Relaxed structures: Ti2WNiSi4

Biaxial strain was applied to Ti2WNiSi4 in the (001) plane. Positive strain is tensile. Indices refer to the conventional cell of the ordered crystal (Pm). The atoms and the rest of the lattice relaxed, so that the only stress is the imposed one.

Ti2WNiSi4 (Pm), relaxed in PBEsol (VASP):
{"group": "Pm", "cell": {"a": 4.841, "b": 3.697, "c": 6.18, "beta": 98.9}, "sites": [["Ni", "1b", 0.453, 0.5, 0.5993], ["Si", "1a", 0.2035, 0, 0.513], ["Si", "1a", 0.2846, 0, 0.9482], ["Si", "1b", 0.5962, 0.5, 0.0294], ["Si", "1b", 0.9085, 0.5, 0.5663], ["Ti", "1a", 0.6513, 0, 0.3202], ["Ti", "1a", 0.7892, 0, 0.8212], ["W", "1b", 0.1138, 0.5, 0.2025]]}

Ti2WNiSi4 (Pm), -2.4% biaxial strain in the (001) plane, relaxed in PBEsol (VASP):
{"group": "Pm", "cell": {"a": 4.725, "b": 3.608, "c": 6.375, "beta": 97.83}, "sites": [["Ni", "1b", 0.4464, 0.5, 0.6001], ["Si", "1a", 0.1997, 0, 0.5032], ["Si", "1a", 0.289, 0, 0.9464], ["Si", "1b", 0.6023, 0.5, 0.036], ["Si", "1b", 0.9068, 0.5, 0.5671], ["Ti", "1a", 0.6497, 0, 0.3208], ["Ti", "1a", 0.7899, 0, 0.8217], ["W", "1b", 0.1163, 0.5, 0.2048]]}

Ti2WNiSi4 (Pm), -1.2% biaxial strain in the (001) plane, relaxed in PBEsol (VASP):
{"group": "Pm", "cell": {"a": 4.783, "b": 3.653, "c": 6.271, "beta": 98.41}, "sites": [["Ni", "1b", 0.4503, 0.5, 0.5995], ["Si", "1a", 0.202, 0, 0.5086], ["Si", "1a", 0.2865, 0, 0.9467], ["Si", "1b", 0.5987, 0.5, 0.0326], ["Si", "1b", 0.9082, 0.5, 0.567], ["Ti", "1a", 0.6505, 0, 0.3206], ["Ti", "1a", 0.7891, 0, 0.8214], ["W", "1b", 0.1148, 0.5, 0.2035]]}

Ti2WNiSi4 (Pm), +1.2% biaxial strain in the (001) plane, relaxed in PBEsol (VASP):
{"group": "Pm", "cell": {"a": 4.899, "b": 3.742, "c": 6.097, "beta": 99.42}, "sites": [["Ni", "1b", 0.4557, 0.5, 0.5984], ["Si", "1a", 0.2056, 0, 0.5167], ["Si", "1a", 0.282, 0, 0.9504], ["Si", "1b", 0.5937, 0.5, 0.0264], ["Si", "1b", 0.9093, 0.5, 0.566], ["Ti", "1a", 0.6526, 0, 0.3197], ["Ti", "1a", 0.7885, 0, 0.821], ["W", "1b", 0.1127, 0.5, 0.2014]]}

Ti2WNiSi4 (Pm), +2.4% biaxial strain in the (001) plane, relaxed in PBEsol (VASP):
{"group": "Pm", "cell": {"a": 4.957, "b": 3.786, "c": 6.017, "beta": 100.0}, "sites": [["Ni", "1b", 0.4584, 0.5, 0.5969], ["Si", "1a", 0.2085, 0, 0.5195], ["Si", "1a", 0.2786, 0, 0.9532], ["Si", "1b", 0.5908, 0.5, 0.0236], ["Si", "1b", 0.9108, 0.5, 0.5665], ["Ti", "1a", 0.6551, 0, 0.3192], ["Ti", "1a", 0.7868, 0, 0.8211], ["W", "1b", 0.111, 0.5, 0.2]]}

Ti2WNiSi4 (Pm), +2.4% biaxial strain in the (001) plane, other dimensions held, relaxed in PBEsol (VASP):
{"group": "Pm", "cell": {"a": 4.957, "b": 3.786, "c": 6.184, "beta": 99.12}, "sites": [["Ni", "1b", 0.4557, 0.5, 0.5937], ["Si", "1a", 0.2069, 0, 0.5188], ["Si", "1a", 0.2807, 0, 0.9559], ["Si", "1b", 0.5954, 0.5, 0.0258], ["Si", "1b", 0.9072, 0.5, 0.5634], ["Ti", "1a", 0.6527, 0, 0.3193], ["Ti", "1a", 0.7891, 0, 0.8198], ["W", "1b", 0.1123, 0.5, 0.2032]]}
